Relaxed structures: Ga3BP4

In Ga3BP4, every P atom was replaced by As or Sb. Each began in the structure of Ga3BP4, and the atoms and the lattice relaxed within its symmetry.

Ga3BAs4 (R3m), relaxed in PBE (VASP):
{"group": "R3m", "cell": {"a": 3.91, "c": 38.55}, "sites": [["As", "3a", 0, 0, 0.1943], ["As", "3a", 0, 0, 0.4401], ["As", "3a", 0, 0, 0.6859], ["As", "3a", 0, 0, 0.9314], ["B", "3a", 0, 0, 0.2483], ["Ga", "3a", 0, 0, 0.5041], ["Ga", "3a", 0, 0, 0.75], ["Ga", "3a", 0, 0, 0.9958]]}

Ga3BSb4 (R3m), relaxed in PBE (VASP):
{"group": "R3m", "cell": {"a": 4.232, "c": 41.792}, "sites": [["B", "3a", 0, 0, 0.7512], ["Ga", "3a", 0, 0, 0.0041], ["Ga", "3a", 0, 0, 0.2501], ["Ga", "3a", 0, 0, 0.4962], ["Sb", "3a", 0, 0, 0.0682], ["Sb", "3a", 0, 0, 0.3141], ["Sb", "3a", 0, 0, 0.5601], ["Sb", "3a", 0, 0, 0.8062]]}

Ga3BAs4 (R3m), held on the lattice of Ga3BP4, relaxed in PBE (VASP):
{"group": "R3m", "cell": {"a": 3.732, "c": 36.856}, "sites": [["As", "3a", 0, 0, 0.1944], ["As", "3a", 0, 0, 0.4402], ["As", "3a", 0, 0, 0.686], ["As", "3a", 0, 0, 0.9313], ["B", "3a", 0, 0, 0.2492], ["Ga", "3a", 0, 0, 0.5038], ["Ga", "3a", 0, 0, 0.7497], ["Ga", "3a", 0, 0, 0.9954]]}
